Tetragonal NbVCo2Sb2 from first principles

NbVCo2Sb2 was built from VCoSb (F-43m) by replacing 50% of the V by W in an ordered pattern, then replacing W by Nb.

Method
Structure relaxed by r2SCAN in our DFT code. Also run on that structure: optB86b-vdW+SOC (VASP). Relaxed separately: PBEsol (our DFT code).

Computing times, on virtual CPUs of a shared AMD EPYC server
Method | k-points | One run
r2SCAN (our DFT code) | 9×9×6 | 2 min on 1 CPU
PBEsol (our DFT code) | 9×9×6 | 74 s on 1 CPU
optB86b-vdW+SOC (VASP) | 9×9×6 | not given
rSCAN (VASP) | 9×9×6 | not given
TM (VASP) | 9×9×6 | not given
PBEsol+DMFT (w2dynamics) | 10×10×8 | not given
One run is the wall time to compute the 6-atom cell from scratch, at fixed geometry with those k-points, plus any analysis of its bands, orbitals and charges, which differs between methods. DMFT's k-points and times are for primitive cells, which can have fewer atoms, and one run covers its bands and all the iterations of its loop.

r2SCAN tends to overstate a metal's moments. The density of states is a broadened average over interpolated bands, and can be 20% or more from the value at the Fermi level itself. Bulk NbVCo2Sb2 was computed with parallel spins. At its relaxed geometry under PBEsol, the lower of two antiparallel starts ends within 15 meV per magnetic atom, so the true order is left open. That test may not hold for r2SCAN, which finds much larger moments.

Structure
data_NbVCo2Sb2
_symmetry_space_group_name_H-M 'P-4m2'
_symmetry_Int_Tables_number 115
_cell_length_a 4.169
_cell_length_b 4.169
_cell_length_c 5.902
_cell_angle_alpha 90
_cell_angle_beta 90
_cell_angle_gamma 90
loop_
_atom_site_label
_atom_site_fract_x
_atom_site_fract_y
_atom_site_fract_z
Nb1 0 0 0
V1 0.5 0.5 0.5
Co1 0.5 0 0.239
Sb1 0 0 0.5
Sb2 0.5 0.5 0

Stability
At 0 K, r2SCAN finds no imaginary vibration at the zone centre.

Properties
Property | r2SCAN | PBEsol | optB86b-vdW+SOC
Formation energy (eV/atom) | −0.254 | −0.254 | n/a
Spin moment per atom (μB) | 0.33 | 0.33 | 0.33
Volume per atom (Å³) | 17.10 | 16.65 | n/a
Density of states at E_F (states/eV per atom) | 0.58 | 0.93 | 0.93
Highest phonon at Γ (cm⁻¹) | 256 | 257 | n/a

It has no band gap in r2SCAN, and the states at the Fermi level are mainly V d and Co d. The hybrid HSE06 in our DFT code has no result, as its electronic state failed the program's own checks. The hybrid HSE06 in the program VASP has no result, as it failed a test of convergence. Dynamical mean-field theory (PBEsol+DMFT in w2dynamics; U = 7.3 eV and J = 0.88 eV on Co d; U = 3 eV and J = 0.48 eV on Nb d; U = 4.9 eV and J = 0.64 eV on V d; a static U of 2 eV on Sb p) describes the paramagnet at 600 K. Such results depend on U and J, and some true Mott insulators stay metals. The paramagnet is a metal whose quasiparticles are damped, so its mass enhancement is rough. It has a mass enhancement of 2.7 and unscreened d moments of up to 2.0 μB.